WTa7N8 (P-3m1)

WTa7N8 was derived from WMo7N8 (P3m1; itself made from MoN by substitution) by replacing Mo by Cr, then replacing Cr by Ta.

VASP relaxed the cell in PBEsol, with PBE PAW potentials (N, Ta_pv, W_sv), a 520 eV cutoff, Gaussian smearing of 0.1 eV. A copy was also relaxed with the machine-learned potential SevenNet-0.

Computing times, on virtual CPUs of a shared server
Method | k-points | One run
PBEsol (VASP) | 6×6×6 | 2.9 min on 2 CPUs
MS2 (VASP) | 6×6×6 | 3 min on 8 CPUs
SevenNet-0 | n/a | 1.7 s on 1 CPU
One run is the wall time to compute the 16-atom cell from scratch, at fixed geometry with those k-points, plus any analysis of its bands, orbitals and charges, which differs between methods.

The density of states is a broadened average over interpolated bands, and can be 20% or more from the value at the Fermi level itself.

The crystal is trigonal (P-3m1). Its primitive cell in POSCAR format:
WTa7N8
1.0
5.767 0 0
-2.8835 4.9944 0
0 0 5.8488
N Ta W
8 7 1
Direct
0.8342 0.1658 0.74
0.6685 0.8342 0.2418
0.1658 0.3315 0.2418
0.8342 0.6685 0.74
0.3315 0.1658 0.74
0.1658 0.8342 0.2418
0.6667 0.3333 0.2411
0.3333 0.6667 0.7407
0.5 0.5 0.4909
0 0.5 0.9909
0.5 0 0.9909
0.5 0 0.4909
0 0.5 0.4909
0.5 0.5 0.9909
0 0 0.9909
0 0 0.4909

Property | PBEsol | SevenNet-0
Formation energy (eV/atom) | −1.065 | −0.850
Volume per atom (Å³) | 10.53 | 10.93
Bulk modulus (GPa) | n/a | 317
Density of states within 0.4 eV of E_F (states/eV per atom) | 0.28 | n/a

It has no band gap in PBEsol, and the states at the Fermi level are mainly Ta d.

At 0 K, SevenNet-0 finds no imaginary vibration at the zone centre.